Computed properties of YAgZrS4 (Imma)

YAgZrS4 was derived from YAgHfS4 (Imma) by replacing Hf by Zr.

Structure relaxed by r2SCAN in our DFT code. Also run on that structure: G0W0@r2SCAN (VASP).

Computing times, on virtual CPUs of a shared AMD EPYC server
Method | k-points | One run
r2SCAN (our DFT code) | 5×5×5 | 1.8 min on 1 CPU
TASK (GPAW) | 5×5×5 | not given
HISS (our DFT code) | 3×3×3 | 56 s on 2 CPUs
HSE06 (VASP) | 3×3×3 | not given
G0W0@r2SCAN (VASP) | 2×2×2 | not given
One run is the wall time to compute the 14-atom cell from scratch, at fixed geometry with those k-points, plus any analysis of its bands, orbitals and charges, which differs between methods.

The G0W0@r2SCAN gap is rough, as its basis and k-mesh aren't fully converged. The formation energy's elemental references include the S8 molecule. For the thermal conductivity, force constants were fitted to randomly displaced supercells, with k-meshes of their own, for the phonons' Boltzmann equation with three-phonon, four-phonon and isotope scattering. The crystal is perfect, ordered and at its 0 K volume, and conduction and scattering by electrons are left out. With r2SCAN or PBEsol, half of about 90 measured crystals came within a fifth and nine in ten within a factor of 2, not counting the softest and most anharmonic, for which no value is given. Heat that tunnels between modes is added, by Wigner's formula. A learned potential lacks long-range dipole forces, and is typically 10 to 25% from DFT.

The crystal is orthorhombic (Imma). Its primitive cell in POSCAR format:
YAgZrS4
1.0
-3.8066 3.947 5.5118
3.8066 -3.947 5.5118
3.8066 3.947 -5.5118
S Y Ag Zr
8 2 2 2
Direct
0.774 0.2485 0.5255
0.226 0.7515 0.4745
0.223 0.2485 0.9745
0.777 0.7515 0.0255
0.7681 0.261 0.9929
0.2319 0.739 0.0071
0.7681 0.7752 0.5071
0.2319 0.2248 0.4929
0.5 0 0.5
0 0 0
0.3781 0.6281 0.75
0.6219 0.3719 0.25
0 0.5 0
0 0 0.5

At 0 K, r2SCAN finds no imaginary vibration at the zone centre.

Band gap (eV): r2SCAN gives 0.89, G0W0@r2SCAN gives 1.52
Formation energy (eV/atom): r2SCAN gives −1.711
Volume per atom (Å³): r2SCAN gives 23.66
Mean lattice thermal conductivity at 300 K (W/(m K)): r2SCAN gives 2.06

In r2SCAN the gap is direct; the valence edge is mainly S p and Ag d; the conduction edge is mainly Zr d. PBEsol in our DFT code disagrees on the band gap, giving 0.39 eV. Local-orbital LDA in the program SIESTA disagrees on the band gap, giving 0.44 eV.